Relaxed structures: SiTe2

In SiTe2, one Si atom in 12 was replaced by Al, Ga or Nb. All runs used one cell of 36 atoms, in which the atoms and the lattice relaxed.

SiTe2 (C2/c), relaxed in vdW-DF2 (VASP):
{"group": "C2/c", "cell": {"a": 12.306, "b": 6.894, "c": 6.711, "beta": 123.03}, "sites": [["Si", "4e", 0, 0.0001, 0.75], ["Te", "8f", 0.1269, 0.2176, 0.127]]}

SiTe2 (C2/c), relaxed in HSE06+D3(BJ) (VASP):
{"group": "C2/c", "cell": {"a": 10.991, "b": 6.464, "c": 6.291, "beta": 124.83}, "sites": [["Si", "4e", 0, 0.0003, 0.75], ["Te", "8f", 0.1383, 0.2325, 0.1383]]}

Al substituting for Si in SiTe2 (C2/c), 1 in 12, relaxed in r2SCAN+D3(BJ) (our DFT code):
36
Lattice="0 -9.3903 -6.4461 0 -9.3956 6.4535 -10.2339 -4.6951 -3.223" pbc="T T T"
Te -8.711 -12.79 -6.52
Te -5.313 -10.624 -6.441
Si -3.415 -14.087 -4.832
Si -6.823 -9.399 -4.832
Si -0.001 -9.387 -4.794
Te -1.526 -10.682 -3.301
Te -8.286 -20.043 -3.219
Te -5.313 -17.551 -3.222
Te -1.939 -15.34 -3.211
Te -4.912 -12.847 -3.223
Te -8.31 -10.653 -3.222
Te -5.343 -8.147 -3.216
Te -1.932 -5.964 -3.231
Te -8.764 -5.95 -3.223
Te -8.711 -15.384 -3.144
Si -6.807 -18.785 -1.605
Si -3.411 -14.071 -1.606
Si -6.837 -9.392 -1.609
Al -0.001 -9.392 -1.609
Si -3.411 -4.713 -1.611
Te -8.286 -17.527 0.009
Te -1.468 -17.525 0.004
Te -4.899 -15.324 0.002
Te -8.764 -12.835 0.005
Te -1.932 -12.821 0.013
Te -5.343 -10.637 -0.002
Te -8.31 -8.131 0.004
Te -4.912 -5.938 0.006
Te -1.939 -3.445 -0.007
Te -1.526 -8.102 0.084
Si -10.233 -14.09 1.618
Si -3.406 -14.09 1.618
Si -6.823 -9.385 1.614
Si -0.001 -9.397 1.577
Te -4.899 -12.856 3.234
Te -1.468 -10.655 3.232

Al substituting for Si in SiTe2 (C2/c), 1 in 12, relaxed in rVV10 (our DFT code):
36
Lattice="0 -9.4253 -6.512 0 -9.4376 6.5295 -10.1187 -4.7127 -3.256" pbc="T T T"
Te -8.559 -12.827 -6.583
Te -5.193 -10.679 -6.503
Si -3.381 -14.143 -4.877
Si -6.746 -9.434 -4.88
Si -0.002 -9.422 -4.845
Te -5.193 -17.607 -3.252
Te -4.915 -12.881 -3.251
Te -8.275 -10.709 -3.257
Te -1.563 -10.734 -3.332
Te -8.612 -5.99 -3.255
Te -1.856 -6.005 -3.264
Te -8.24 -20.142 -3.24
Te -8.559 -15.458 -3.171
Te -1.867 -15.417 -3.238
Te -5.234 -8.16 -3.241
Si -6.718 -18.861 -1.613
Si -3.374 -14.125 -1.616
Si -6.768 -9.43 -1.621
Al 0 -9.43 -1.621
Si -3.374 -4.735 -1.626
Te -8.24 -17.581 0.015
Te -1.505 -17.579 0.013
Te -4.896 -15.403 0.01
Te -8.612 -12.87 0.012
Te -1.856 -12.855 0.022
Te -5.234 -10.699 -0.002
Te -8.275 -8.15 0.014
Te -4.915 -5.979 0.008
Te -1.867 -3.443 -0.005
Te -1.563 -8.126 0.089
Si -10.116 -14.149 1.643
Si -3.365 -14.149 1.643
Si -6.746 -9.426 1.637
Si -0.002 -9.438 1.602
Te -4.896 -12.895 3.276
Te -1.505 -10.718 3.274

Al substituting for Si in SiTe2 (C2/c), 1 in 12, relaxed in vdW-DF2 (VASP) (doubtful: it relaxed to a cell whose proportions differ from the given one's by over 8%):
36
Lattice="0 -10.3796 -6.7074 0 -10.3935 6.7268 -10.2413 -5.1898 -3.3537" pbc="T T T"
Te -8.723 -14.209 -6.78
Te -5.292 -11.664 -6.697
Si -3.434 -15.575 -5.023
Si -6.823 -10.376 -5.03
Si -0.001 -10.381 -4.996
Te -8.328 -11.696 -3.358
Te -1.523 -11.744 -3.431
Te -8.757 -6.513 -3.359
Te -1.918 -6.512 -3.35
Te -8.296 -22.102 -3.334
Te -5.292 -19.485 -3.349
Te -8.723 -16.94 -3.267
Te -1.941 -16.9 -3.347
Te -4.949 -14.289 -3.337
Te -5.327 -9.074 -3.336
Si -6.803 -20.771 -1.66
Si -3.418 -15.575 -1.666
Si -6.842 -10.385 -1.67
Al -0.003 -10.385 -1.67
Si -3.418 -5.195 -1.673
Te -8.296 -19.441 0.014
Te -1.48 -19.449 0.012
Te -4.915 -16.882 0.021
Te -8.757 -14.257 0.02
Te -1.918 -14.257 0.011
Te -5.327 -11.696 -0.003
Te -8.328 -9.074 0.019
Te -4.949 -6.481 -0.002
Te -1.941 -3.869 0.008
Te -1.523 -9.026 0.092
Si -10.238 -15.582 1.694
Si -3.401 -15.582 1.694
Si -6.823 -10.393 1.691
Si -0.001 -10.389 1.657
Te -4.915 -14.281 3.367
Te -1.48 -11.714 3.376

Al substituting for Si in SiTe2 (C2/c), 1 in 12, relaxed in HSE06+D3(BJ) (our DFT code):
36
Lattice="0 -8.9896 -6.3355 0 -8.9847 6.3282 -9.7969 -4.4948 -3.1677" pbc="T T T"
Te -8.256 -12.207 -6.41
Te -5.006 -10.211 -6.328
Si -3.264 -13.483 -4.754
Si -6.535 -9.008 -4.748
Si -0.001 -8.981 -4.716
Te -1.548 -10.255 -3.25
Te -8.009 -19.213 -3.176
Te -5.006 -16.754 -3.18
Te -1.776 -14.717 -3.157
Te -4.78 -12.259 -3.178
Te -8.036 -10.247 -3.165
Te -5.044 -7.762 -3.166
Te -1.773 -5.755 -3.177
Te -8.307 -5.729 -3.162
Te -8.256 -14.759 -3.099
Si -6.512 -17.975 -1.59
Si -3.264 -13.461 -1.585
Si -6.553 -8.988 -1.587
Al -0.005 -8.988 -1.587
Si -3.264 -4.515 -1.588
Te -8.009 -16.737 -0.005
Te -1.483 -16.727 -0.015
Te -4.764 -14.706 -0.008
Te -8.307 -12.247 -0.011
Te -1.773 -12.22 0.004
Te -5.044 -10.214 -0.007
Te -8.036 -7.729 -0.008
Te -4.78 -5.716 0.005
Te -1.776 -3.259 -0.017
Te -1.548 -7.721 0.077
Si -0.001 -8.994 1.543
Si -9.793 -13.48 1.578
Si -3.26 -13.48 1.578
Si -6.535 -8.968 1.574
Te -4.764 -12.254 3.163
Te -1.483 -10.234 3.17

Ga substituting for Si in SiTe2 (C2/c), 1 in 12, relaxed in r2SCAN+D3(BJ) (our DFT code):
36
Lattice="0 -9.3808 -6.4522 0 -9.3878 6.4621 -10.2298 -4.6904 -3.2261" pbc="T T T"
Te -8.709 -12.782 -6.536
Te -5.314 -10.609 -6.443
Si -3.413 -14.074 -4.835
Si -6.826 -9.383 -4.836
Si -0.001 -9.376 -4.817
Te -1.527 -10.665 -3.317
Te -8.285 -20.031 -3.212
Te -5.314 -17.539 -3.228
Te -1.935 -15.333 -3.221
Te -4.908 -12.841 -3.22
Te -8.313 -10.643 -3.231
Te -5.35 -8.137 -3.213
Te -1.925 -5.956 -3.226
Te -8.753 -5.942 -3.233
Te -8.709 -15.366 -3.135
Si -6.805 -18.768 -1.604
Si -3.404 -14.067 -1.607
Si -6.847 -9.383 -1.609
Ga -0.003 -9.383 -1.609
Si -3.404 -4.699 -1.612
Te -8.285 -17.505 0.003
Te -1.472 -17.508 -0.003
Te -4.888 -15.316 0.01
Te -8.753 -12.825 0.015
Te -1.925 -12.811 0.007
Te -5.35 -10.63 -0.006
Te -8.313 -8.124 0.013
Te -4.908 -5.926 0.001
Te -1.935 -3.434 0.002
Te -1.527 -8.102 0.098
Si -10.227 -14.077 1.622
Si -3.393 -14.077 1.622
Si -6.826 -9.384 1.618
Si -0.001 -9.39 1.598
Te -4.888 -12.838 3.234
Te -1.472 -10.646 3.247

Ga substituting for Si in SiTe2 (C2/c), 1 in 12, relaxed in rVV10 (our DFT code):
36
Lattice="0 -9.4334 -6.5186 0 -9.4456 6.5362 -10.1003 -4.7167 -3.2593" pbc="T T T"
Te -8.539 -12.834 -6.614
Te -5.185 -10.684 -6.504
Si -3.375 -14.155 -4.882
Si -6.739 -9.436 -4.885
Si -0.003 -9.427 -4.87
Te -1.571 -10.742 -3.365
Te -5.185 -17.625 -3.26
Te -1.859 -15.438 -3.252
Te -8.267 -10.722 -3.268
Te -8.586 -5.989 -3.265
Te -1.844 -6.008 -3.257
Te -8.227 -20.166 -3.235
Te -8.539 -15.476 -3.151
Te -4.905 -12.901 -3.247
Te -5.233 -8.166 -3.237
Si -6.706 -18.877 -1.614
Si -3.363 -14.149 -1.618
Si -6.771 -9.438 -1.623
Ga -0.004 -9.438 -1.623
Si -3.363 -4.727 -1.628
Te -8.227 -17.589 0.007
Te -1.507 -17.592 -0.001
Te -4.876 -15.424 0.02
Te -8.586 -12.887 0.019
Te -1.844 -12.868 0.011
Te -5.233 -10.71 -0.009
Te -8.267 -8.154 0.022
Te -4.905 -5.975 0.001
Te -1.859 -3.438 0.005
Te -1.571 -8.134 0.119
Si -10.095 -14.161 1.645
Si -3.343 -14.161 1.645
Si -6.739 -9.44 1.639
Si -0.003 -9.449 1.624
Te -4.876 -12.898 3.27
Te -1.507 -10.73 3.291

Ga substituting for Si in SiTe2 (C2/c), 1 in 12, relaxed in vdW-DF2 (VASP):
36
Lattice="0 -10.3242 -6.7283 0 -10.3256 6.7295 -10.2559 -5.1621 -3.3642" pbc="T T T"
Te -8.721 -14.121 -6.844
Te -5.303 -11.603 -6.713
Si -3.438 -15.487 -5.046
Si -6.837 -10.316 -5.047
Si -0.001 -10.321 -5.034
Te -1.545 -11.683 -3.487
Te -8.308 -21.982 -3.35
Te -5.303 -19.371 -3.379
Te -1.942 -16.813 -3.371
Te -4.948 -14.202 -3.355
Te -8.346 -11.635 -3.378
Te -8.766 -6.481 -3.378
Te -1.915 -6.479 -3.354
Te -5.346 -9.018 -3.347
Te -8.721 -16.853 -3.248
Si -6.811 -20.65 -1.681
Si -3.419 -15.489 -1.683
Si -6.864 -10.325 -1.682
Ga -0.007 -10.325 -1.682
Si -3.419 -5.16 -1.68
Te -8.308 -19.317 -0.012
Te -1.482 -19.323 -0.021
Te -4.913 -16.789 0.013
Te -8.766 -14.168 0.014
Te -1.915 -14.171 -0.01
Te -5.346 -11.632 -0.016
Te -8.346 -9.015 0.015
Te -4.948 -6.448 -0.008
Te -1.942 -3.836 0.008
Te -1.545 -8.967 0.124
Si -10.25 -15.488 1.683
Si -3.396 -15.488 1.683
Si -6.837 -10.334 1.684
Si -0.001 -10.329 1.671
Te -4.913 -14.186 3.353
Te -1.482 -11.652 3.388

Ga substituting for Si in SiTe2 (C2/c), 1 in 12, relaxed in HSE06+D3(BJ) (VASP):
36
Lattice="0 -9.0436 -6.3224 0 -9.0418 6.3197 -9.6109 -4.5218 -3.1612" pbc="T T T"
Te -8.08 -12.277 -6.414
Te -4.89 -10.267 -6.311
Si -3.209 -13.565 -4.743
Si -6.418 -9.053 -4.738
Si -0.001 -9.044 -4.727
Te -1.537 -10.331 -3.254
Te -7.887 -19.338 -3.158
Te -4.89 -16.863 -3.175
Te -1.718 -14.812 -3.158
Te -4.715 -12.335 -3.162
Te -7.916 -10.301 -3.16
Te -4.92 -7.812 -3.158
Te -8.118 -5.771 -3.167
Te -1.703 -5.787 -3.161
Te -8.08 -14.853 -3.071
Si -6.392 -18.086 -1.583
Si -3.198 -13.551 -1.579
Si -6.431 -9.043 -1.582
Ga -0.005 -9.043 -1.582
Si -3.198 -4.535 -1.584
Te -7.887 -16.833 -0.008
Te -1.487 -16.836 -0.018
Te -4.693 -14.794 0.003
Te -8.118 -12.315 0.004
Te -1.703 -12.299 -0.002
Te -4.92 -10.274 -0.006
Te -7.916 -7.785 -0.003
Te -4.715 -5.751 -0.002
Te -1.718 -3.274 -0.005
Te -1.537 -7.755 0.091
Si -9.604 -13.564 1.578
Si -3.182 -13.564 1.578
Si -6.418 -9.033 1.575
Si -0.001 -9.042 1.564
Te -4.693 -12.333 3.153
Te -1.487 -10.292 3.174

Nb substituting for Si in SiTe2 (C2/c), 1 in 12, spin-polarized, relaxed in r2SCAN+D3(BJ) (our DFT code):
36
Lattice="0 -9.7199 -6.4428 0 -9.7135 6.4335 -10.0446 -4.86 -3.2214" pbc="T T T"
Te -8.523 -13.221 -6.546
Te -5.217 -11.015 -6.461
Si -3.342 -14.577 -4.836
Si -6.678 -9.763 -4.828
Si -0.001 -9.72 -4.826
Te -8.163 -20.666 -3.262
Te -1.521 -11.079 -3.32
Te -1.915 -6.151 -3.256
Te -5.217 -18.14 -3.21
Te -1.874 -15.809 -3.192
Te -4.828 -13.295 -3.244
Te -8.134 -11.014 -3.185
Te -5.187 -8.479 -3.248
Te -8.587 -6.157 -3.23
Te -8.523 -15.934 -3.125
Si -6.694 -19.434 -1.619
Si -3.366 -14.546 -1.609
Si -6.653 -9.717 -1.614
Nb 0 -9.718 -1.614
Si -3.366 -4.889 -1.619
Te -8.163 -18.202 0.025
Te -1.461 -18.137 -0.018
Te -4.856 -15.827 -0.028
Te -8.587 -13.278 0.002
Te -1.915 -13.284 0.028
Te -5.187 -10.956 0.02
Te -8.134 -8.421 -0.043
Te -4.828 -6.14 0.016
Te -1.874 -3.626 -0.036
Te -1.521 -8.356 0.092
Si -3.398 -14.574 1.603
Si -6.678 -9.672 1.599
Si -0.001 -9.715 1.597
Te -4.856 -13.321 3.233
Te -1.461 -11.012 3.223
Si -0.002 -9.714 4.824

Nb substituting for Si in SiTe2 (C2/c), 1 in 12, spin-polarized, relaxed in rVV10 (our DFT code):
36
Lattice="0 -9.7647 -6.4843 0 -9.7578 6.4743 -9.8612 -4.8823 -3.2421" pbc="T T T"
Te -8.289 -13.279 -6.568
Te -5.079 -11.103 -6.507
Nb -9.855 -14.644 -4.867
Si -3.277 -14.644 -4.867
Si -6.565 -9.809 -4.856
Si -0.001 -9.779 -4.851
Te -8.092 -20.789 -3.296
Te -4.797 -13.33 -3.257
Te -1.563 -11.151 -3.304
Te -5.019 -8.491 -3.283
Te -8.361 -6.228 -3.253
Te -1.817 -6.2 -3.279
Te -5.079 -18.185 -3.226
Te -8.289 -16.01 -3.166
Te -1.775 -15.922 -3.213
Te -8.042 -11.097 -3.188
Si -6.593 -19.523 -1.63
Si -3.301 -14.628 -1.616
Si -6.512 -9.762 -1.625
Si -3.301 -4.896 -1.633
Te -8.042 -8.427 -0.061
Te -8.092 -18.258 0.036
Te -1.505 -18.2 -0.013
Te -4.827 -15.944 -0.024
Te -8.361 -13.296 0.004
Te -1.817 -13.324 0.03
Te -5.019 -11.033 0.033
Te -4.797 -6.194 0.008
Te -1.775 -3.602 -0.037
Te -1.563 -8.373 0.054
Si -9.86 -14.641 1.612
Si -3.34 -14.641 1.612
Si -6.565 -9.715 1.607
Si -0.001 -9.745 1.602
Te -4.827 -13.338 3.248
Te -1.505 -11.082 3.237

Nb substituting for Si in SiTe2 (C2/c), 1 in 12, spin-polarized, relaxed in vdW-DF2 (VASP):
36
Lattice="0 -10.5287 -6.723 0 -10.5142 6.7019 -10.1778 -5.2643 -3.3615" pbc="T T T"
Te -8.646 -14.388 -6.808
Te -5.287 -11.879 -6.74
Nb -10.175 -15.788 -5.05
Si -3.395 -15.788 -5.05
Si 0 -10.533 -5.058
Si -6.763 -10.565 -5.043
Te -8.27 -22.336 -3.409
Te -5.287 -19.696 -3.36
Te -4.899 -14.455 -3.384
Te -1.526 -11.937 -3.435
Te -5.251 -9.228 -3.392
Te -8.693 -6.629 -3.388
Te -1.946 -6.603 -3.386
Te -8.646 -17.187 -3.293
Te -1.907 -17.084 -3.345
Te -8.233 -11.872 -3.33
Si -6.783 -21.045 -1.699
Si -3.416 -15.768 -1.689
Si -6.736 -10.523 -1.689
Si -3.416 -5.279 -1.689
Te -8.27 -19.753 0.01
Te -1.49 -19.688 -0.044
Te -4.918 -17.099 -0.028
Te -8.693 -14.417 0.011
Te -1.946 -14.444 0.009
Te -5.251 -11.818 0.014
Te -8.233 -9.174 -0.047
Te -4.899 -6.591 0.007
Te -1.907 -3.963 -0.033
Te -1.526 -9.11 0.057
Si -3.441 -15.78 1.662
Si -6.763 -10.482 1.665
Si 0 -10.514 1.681
Te -4.918 -14.461 3.353
Te -1.49 -11.873 3.369
Si -0.002 -10.516 5.024

Nb substituting for Si in SiTe2 (C2/c), 1 in 12, spin-polarized, relaxed in HSE06+D3(BJ) (VASP):
36
Lattice="0 -9.212 -6.284 0 -9.212 6.2842 -9.5825 -4.606 -3.142" pbc="T T T"
Te -8.01 -12.499 -6.372
Te -4.891 -10.495 -6.297
Si -3.188 -13.818 -4.713
Si -6.381 -9.257 -4.703
Si -0.002 -9.218 -4.677
Te -7.878 -19.645 -3.177
Te -4.695 -12.553 -3.152
Te -1.572 -10.546 -3.224
Te -4.868 -7.975 -3.17
Te -1.732 -5.885 -3.18
Te -4.891 -17.141 -3.129
Te -8.01 -15.137 -3.054
Te -1.701 -15.05 -3.109
Te -7.854 -10.503 -3.094
Te -8.109 -5.89 -3.133
Si -6.386 -18.424 -1.571
Si -3.204 -13.795 -1.558
Si -6.345 -9.212 -1.571
Nb -0.003 -9.212 -1.571
Si -3.204 -4.628 -1.584
Te -7.878 -17.203 0.036
Te -1.474 -17.149 0.008
Te -4.71 -15.076 -0.017
Te -8.109 -12.534 -0.009
Te -1.732 -12.539 0.038
Te -4.868 -10.449 0.028
Te -7.854 -7.921 -0.048
Te -4.695 -5.871 0.01
Te -1.701 -3.374 -0.033
Te -1.572 -7.878 0.082
Si -0.002 -9.206 1.535
Si -9.579 -13.818 1.571
Si -3.241 -13.818 1.571
Si -6.381 -9.167 1.561
Te -1.474 -10.487 3.134
Te -4.71 -12.56 3.16
